Crystal record: Fe5RhNi2 (I4/mmm)

Fe5RhNi2 was derived from Fe5RhPt2 (I4/mmm) by replacing Pt by Ni.

How was it computed?
Quantum ESPRESSO relaxed the cell in PBEsol, with GBRV 1.5 ultrasoft PBEsol pseudopotentials, cutoffs of 45 Ry for the orbitals and 360 Ry for the density, and Gaussian smearing of 0.1 eV. That geometry also served for r2SCAN (VASP). A copy was also relaxed with the machine-learned potential MACE-MPA-0.

Computing times, on virtual CPUs of a shared Intel Xeon server
Method | k-points | One run
PBEsol (Quantum ESPRESSO) | 10×10×10 | 5.3 min on 16 CPUs
r2SCAN (VASP) | 10×10×10 | not given
MACE-MPA-0 | n/a | under 1 s on 1 CPU
PBEsol+DMFT (w2dynamics) | 10×10×10 | not given
One run is the wall time to compute the 8-atom cell from scratch, at fixed geometry with those k-points, plus any analysis of its bands, orbitals and charges, which differs between methods. DMFT's k-points and times are for primitive cells, which can have fewer atoms, and one run covers its bands and all the iterations of its loop.

The density of states is a broadened average over interpolated bands, and can be 20% or more from the value at the Fermi level itself. The spins were started parallel, and another order may lie lower.

Where are the atoms?
data_Fe5RhNi2
_symmetry_space_group_name_H-M 'I4/mmm'
_symmetry_Int_Tables_number 139
_cell_length_a 5.05
_cell_length_b 5.05
_cell_length_c 7.127
_cell_angle_alpha 90
_cell_angle_beta 90
_cell_angle_gamma 90
loop_
_atom_site_label
_atom_site_fract_x
_atom_site_fract_y
_atom_site_fract_z
Fe1 0 0 0
Fe2 0.25 0.25 0.25
Rh1 0 0 0.5
Ni1 0 0.5 0

What does the calculation predict?
Property | PBEsol | MACE-MPA-0 | r2SCAN
Formation energy (eV/atom) | 0.025 | 0.010 | n/a
Spin moment per atom (μB) | 1.75 | n/a | 2.00
Volume per atom (Å³) | 11.36 | 12.09 | n/a
Bulk modulus (GPa) | n/a | 158 | n/a
Density of states at E_F (states/eV per atom) | 1.17 | n/a | 0.84

It has no band gap in PBEsol, and the states at the Fermi level are mainly Fe d. Dynamical mean-field theory (PBEsol+DMFT in w2dynamics; U = 6.6 eV and J = 0.82 eV on Fe d; U = 8.5 eV and J = 0.93 eV on Ni d; U = 4.5 eV and J = 0.67 eV on Rh d) describes the paramagnet at 600 K. Such results depend on U and J. The paramagnet is a bad metal, in which d electrons of Fe scatter too strongly to form quasiparticles, so it has no mass enhancement. It has unscreened d moments of up to 1.9 μB.

What is known of its stability?
At 0 K, MACE-MPA-0 finds no imaginary vibration in a supercell of 64 atoms. In PBEsol it is unstable against its elements.